Computed properties of Sr3Zr3Si2 (P-4m2)

Sr3Zr3Si2 was derived from Sr3Zr3Al2 (P-4m2; itself made from La3In by substitution) by replacing Al by Si.

The geometry is from PBE (VASP, 450 eV cutoff) under symmetry constraints. Values from the machine-learned potential PET-OMAD-S follow a separate relaxation.

Computing times, on virtual CPUs of a shared server
Method | k-points | One run
PBE (VASP) | 8×8×4 | 4 min on 1 CPU
PET-OMAD-S | n/a | under 1 s on 1 CPU
One run is the wall time to compute the 8-atom cell from scratch, at fixed geometry with those k-points, plus any analysis of its bands, orbitals and charges, which differs between methods.

A machine-learned potential finds that this structure, once disturbed, distorts and gains at least 199 meV per atom. The density of states is a broadened average over interpolated bands, and can be 20% or more from the value at the Fermi level itself.

data_Sr3Zr3Si2
_symmetry_space_group_name_H-M 'P-4m2'
_symmetry_Int_Tables_number 115
_cell_length_a 4.739
_cell_length_b 4.739
_cell_length_c 9.121
_cell_angle_alpha 90
_cell_angle_beta 90
_cell_angle_gamma 90
loop_
_atom_site_label
_atom_site_fract_x
_atom_site_fract_y
_atom_site_fract_z
Si1 0 0 0
Si2 0 0 0.5
Sr1 0.5 0 0.2599
Sr2 0.5 0.5 0
Zr1 0 0.5 0.2871
Zr2 0.5 0.5 0.5

At 0 K, PET-OMAD-S finds it unstable against strain. In PBE it is unstable against its elements.

Method | Formation energy (eV/atom) | Volume per atom (Å³) | Density of states at E_F (states/eV per atom)
PBE | 0.165 | 25.61 | 1.03
PET-OMAD-S | 0.097 | 24.43 | n/a

It has no band gap in PBE, and the states at the Fermi level are mainly Zr d.